Relaxed structures: Ga6AsSb5

One point defect at a time was put into Ga6AsSb5: As-on-Ga antisite (site 1 of 6); Sb vacancy (site 1 of 5); Sb vacancy (site 3 of 5). The perfect cell has 36 atoms. Its lattice was held, and the atoms relaxed.

Ga6AsSb5 (P3m1), relaxed in LDA (VASP):
{"group": "P3m1", "cell": {"a": 4.238, "c": 20.712}, "sites": [["As", "1c", "2/3", "1/3", 0.792], ["Ga", "1a", 0, 0, 0.5051], ["Ga", "1a", 0, 0, 0.9953], ["Ga", "1b", "1/3", "2/3", 0.3352], ["Ga", "1b", "1/3", "2/3", 0.8249], ["Ga", "1c", "2/3", "1/3", 0.1652], ["Ga", "1c", "2/3", "1/3", 0.6747], ["Sb", "1a", 0, 0, 0.1217], ["Sb", "1a", 0, 0, 0.6311], ["Sb", "1b", "1/3", "2/3", 0.4614], ["Sb", "1b", "1/3", "2/3", 0.952], ["Sb", "1c", "2/3", "1/3", 0.2915]]}

A neutral As-on-Ga antisite (site 1 of 6) in Ga6AsSb5 (P3m1), 36-atom cell, spin-polarized, relaxed in LDA (VASP):
{"group": "P31m", "cell": {"a": 7.341, "c": 20.712}, "sites": [["As", "1a", 0, 0, 0.0037], ["As", "3c", 0, 0.6662, 0.2098], ["Ga", "1a", 0, 0, 0.4951], ["Ga", "2b", "1/3", "2/3", 0.0032], ["Ga", "2b", "1/3", "2/3", 0.4955], ["Ga", "3c", 0, 0.3325, 0.1784], ["Ga", "3c", 0, 0.3325, 0.6638], ["Ga", "3c", 0, 0.6632, 0.8321], ["Ga", "3c", 0, 0.6671, 0.3272], ["Sb", "1a", 0, 0, 0.3698], ["Sb", "1a", 0, 0, 0.8695], ["Sb", "2b", "1/3", "2/3", 0.3697], ["Sb", "2b", "1/3", "2/3", 0.8769], ["Sb", "3c", 0, 0.3329, 0.538], ["Sb", "3c", 0, 0.3447, 0.0514], ["Sb", "3c", 0, 0.6652, 0.7065]]}

A neutral Sb vacancy (site 1 of 5) in Ga6AsSb5 (P3m1), 36-atom cell, relaxed in LDA (VASP):
{"group": "P31m", "cell": {"a": 7.341, "c": 20.712}, "sites": [["As", "3c", 0, 0.3352, 0.2022], ["Ga", "1a", 0, 0, 0.1783], ["Ga", "1a", 0, 0, 0.6667], ["Ga", "2b", "1/3", "2/3", 0.1656], ["Ga", "2b", "1/3", "2/3", 0.6655], ["Ga", "3c", 0, 0.3303, 0.3207], ["Ga", "3c", 0, 0.3328, 0.839], ["Ga", "3c", 0, 0.6665, 0.4932], ["Ga", "3c", 0, 0.7408, 0.0156], ["Sb", "1a", 0, 0, 0.5387], ["Sb", "2b", "1/3", "2/3", 0.0396], ["Sb", "2b", "1/3", "2/3", 0.5382], ["Sb", "3c", 0, 0.3351, 0.7112], ["Sb", "3c", 0, 0.6651, 0.366], ["Sb", "3c", 0, 0.6702, 0.8857]]}

A neutral Sb vacancy (site 3 of 5) in Ga6AsSb5 (P3m1), 36-atom cell, relaxed in LDA (VASP):
{"group": "P31m", "cell": {"a": 7.341, "c": 20.712}, "sites": [["As", "3c", 0, 0.3354, 0.2124], ["Ga", "1a", 0, 0, 0.178], ["Ga", "1a", 0, 0, 0.6176], ["Ga", "2b", "1/3", "2/3", 0.1777], ["Ga", "2b", "1/3", "2/3", 0.6644], ["Ga", "3c", 0, 0.3263, 0.827], ["Ga", "3c", 0, 0.3329, 0.3314], ["Ga", "3c", 0, 0.6653, 0.002], ["Ga", "3c", 0, 0.7238, 0.511], ["Sb", "1a", 0, 0, 0.0476], ["Sb", "2b", "1/3", "2/3", 0.0484], ["Sb", "2b", "1/3", "2/3", 0.5385], ["Sb", "3c", 0, 0.3096, 0.699], ["Sb", "3c", 0, 0.6629, 0.8737], ["Sb", "3c", 0, 0.672, 0.3802]]}
